Trigonal AgIn4 from first principles

AgIn4 was modelled from AgAl4 (R-3m) by replacing Al by In.

We optimised the atoms and lattice with plane-wave r2SCAN in our DFT code, keeping the symmetry. For comparison we relaxed it with PBEsol (our DFT code), the machine-learned potential MACE-MPA-0 and r2SCAN+D3(BJ) (our DFT code).

Computing times, on virtual CPUs of a shared AMD EPYC server
Method | k-points | One run
r2SCAN (our DFT code) | 12×12×12 | 1.9 min on 1 CPU
r2SCAN (VASP) | 12×12×12 | not given
PBEsol (our DFT code) | 12×12×12 | 60 s on 1 CPU
TASK (VASP) | 12×12×12 | not given
r2SCAN+D3(BJ) (our DFT code) | 12×12×12 | 1.7 min on 2 CPUs
HSE06 (our DFT code) | 10×10×10 | 35 s on 12 CPUs
HSEsol (our DFT code) | 10×10×10 | 34 s on 12 CPUs
MACE-MPA-0 | n/a | under 1 s on 1 CPU
One run is the wall time to compute the 5-atom cell from scratch, at fixed geometry with those k-points, plus any analysis of its bands, orbitals and charges, which differs between methods.

The density of states is a broadened average over interpolated bands, and can be 20% or more from the value at the Fermi level itself.

The crystal is trigonal, R-3m (No. 166, hexagonal axes), with a = 3.286 Å, c = 38.593 Å. Its sites are In 6c (0, 0, 0.2029), 6c (0, 0, 0.3924); Ag 3a (0, 0, 0).

Property | r2SCAN | PBEsol | MACE-MPA-0 | r2SCAN+D3(BJ)
Formation energy (eV/atom) | 0.025 | 0.022 | 0.016 | 0.027
Volume per atom (Å³) | 24.06 | 23.38 | 25.01 | 23.46
Bulk modulus (GPa) | n/a | n/a | 36 | n/a
Density of states at E_F (states/eV per atom) | 0.43 | 0.45 | n/a | 0.43
Highest phonon at Γ (cm⁻¹) | n/a | 135 | 118 | n/a

It has no band gap in r2SCAN, and the states at the Fermi level are mainly In p and In s. It has none in HSE06 or HSEsol either.

At 0 K, PBEsol finds almost no stiffness against one strain. In r2SCAN it is unstable against its elements.